Cd2Hg2Te3S (P1)

This crystal was derived from CdHgS2 (I-42d) by replacing 75% of the S by Te in an ordered pattern.

Structure relaxed by HSE06 in the program VASP. Relaxed separately: r2SCAN (VASP) and the machine-learned potential PET-OMAD-S.

Computing times, on virtual CPUs of a shared AMD EPYC server
Method | k-points | One run
HSE06 (VASP) | 3×3×3 | 5.4 min on 16 CPUs
r2SCAN (VASP) | 4×4×4 | 3.9 min on 2 CPUs
r2SCAN+D3(BJ) (VASP) | 4×4×4 | 9.7 min on 1 CPU
mBEEF (VASP) | 4×4×4 | 2.8 min on 2 CPUs
HSE03 (VASP) | 2×2×2 | 4.3 min on 2 CPUs
PET-OMAD-S | n/a | under 1 s on 1 CPU
One run is the wall time to compute the 8-atom cell from scratch, at fixed geometry with those k-points, plus any analysis of its bands, orbitals and charges, which differs between methods. Semilocal runs correct the energies, forces and stresses of HSE06 (VASP) for a coarse k-mesh, and a single run's time leaves them out.

To within 0.02 Å, the relaxed crystal has the higher symmetry C2. In a test of crystals so near a higher symmetry, about one in twenty had stopped over 1 meV per atom short of its minimum. Spin-orbit coupling is left out of the properties listed below, though the crystal holds Hg and Te. The formation energy's elemental references include the S8 molecule. The HSE06 k-mesh is coarse, which can put its gap about 0.05 eV off.

Triclinic, P1 (No. 1), with a = 6.398 Å, b = 6.404 Å, c = 7.825 Å, α = 114.0°, β = 114.1°, γ = 90.0°
S (0.627, 0.125, 0.750)
Te (0.372, 0.379, 0.249), (0.124, 0.625, 0.750), (0.873, 0.871, 0.251)
Cd (0.278, 0.780, 0.519), (0.509, 0.470, 0.981)
Hg (0.737, 0.241, 0.508), (0.980, 0.009, 0.992)

Band gap (eV): HSE06 gives 0.71, r2SCAN gives 0.29
Formation energy (eV/atom): HSE06 gives −0.424, r2SCAN gives −0.388, PET-OMAD-S gives −0.279
Volume per atom (Å³): HSE06 gives 32.73, r2SCAN gives 32.76, PET-OMAD-S gives 31.85
Bulk modulus (GPa): PET-OMAD-S gives 44
Shear modulus (GPa): PET-OMAD-S gives 13

In HSE06 the valence edge is mainly Te p; the conduction edge is mainly Te s, Hg s and Cd s. Local-orbital optB88-vdW in the program SIESTA disagrees on the band gap, giving 0.00 eV. WC in the program GPAW disagrees on the band gap, giving 0.00 eV.

At 0 K, PBEsol in the program VASP finds no imaginary vibration at the zone centre.